Relaxed structures: ScSn3

One point defect at a time was put into ScSn3: Sc vacancy; Sc-on-Sn antisite; C interstitial. The perfect cell has 24 atoms. Its lattice was held, and the atoms relaxed.

ScSn3 (P63/mmc), relaxed in PBEsol (VASP):
{"group": "P6_3/mmc", "cell": {"a": 6.26, "c": 5.628}, "sites": [["Sc", "2c", "1/3", "2/3", 0.25], ["Sn", "6h", 0.168, 0.3359, 0.75]]}

A neutral Sc vacancy in ScSn3 (P63/mmc), 24-atom cell, relaxed in PBEsol (VASP):
{"group": "R32", "cell": {"a": 10.842, "c": 16.884}, "sites": [["Sc", "6c", 0, 0, 0.1653], ["Sc", "9d", 0, 0.6648, 0], ["Sn", "9d", 0, 0.164, 0], ["Sn", "9e", 0, 0.5001, 0.5], ["Sn", "18f", 0.0014, 0.1668, 0.6653], ["Sn", "18f", 0.007, 0.5039, 0.1652]]}

A neutral Sc-on-Sn antisite in ScSn3 (P63/mmc), 24-atom cell, relaxed in PBEsol (VASP):
24
Lattice="6.2596 0 5.628 -3.1298 5.421 5.628 -3.1298 -5.421 5.628" pbc="T T T"
Sn 0.035 -1.782 4.196
Sn -1.525 0.922 4.246
Sc 1.517 0.876 4.221
Sn 1.669 -0.871 6.827
Sn 0.062 1.865 6.872
Sc 0.049 -3.565 6.959
Sn -1.513 -0.845 7.009
Sc -3.187 1.774 7.035
Sn 4.771 -0.888 7.061
Sc 3.197 1.825 7.112
Sn -3.05 -3.54 7.243
Sn -1.484 4.542 7.198
Sn 1.562 0.749 9.748
Sc 0.141 3.353 9.748
Sn 1.351 -4.564 9.838
Sc 3.033 -1.863 9.849
Sn -1.62 0.915 9.818
Sn -0.147 -1.969 9.861
Sn -4.829 0.978 9.95
Sn 3.112 3.561 9.88
Sc -3.286 -1.555 9.95
Sn -1.488 -0.859 12.663
Sn 1.613 -0.912 12.667
Sn 0.017 1.853 12.659

A neutral C interstitial in ScSn3 (P63/mmc), 24-atom cell, relaxed in PBEsol (VASP):
{"group": "P-1", "cell": {"a": 8.418, "b": 8.418, "c": 8.418, "alpha": 80.18, "beta": 80.18, "gamma": 80.18}, "sites": [["C", "1c", 0, 0.5, 0], ["Sc", "2i", 0.0753, 0.415, 0.245], ["Sc", "2i", 0.2526, 0.9078, 0.08], ["Sc", "2i", 0.4239, 0.7503, 0.578], ["Sn", "2i", 0.0796, 0.2394, 0.9163], ["Sn", "2i", 0.0851, 0.9153, 0.7449], ["Sn", "2i", 0.0863, 0.746, 0.4168], ["Sn", "2i", 0.2506, 0.0829, 0.413], ["Sn", "2i", 0.2512, 0.4139, 0.5874], ["Sn", "2i", 0.2589, 0.5884, 0.9161], ["Sn", "2i", 0.4102, 0.2493, 0.0807], ["Sn", "2i", 0.4121, 0.5804, 0.2558], ["Sn", "2i", 0.4213, 0.0766, 0.7521]]}
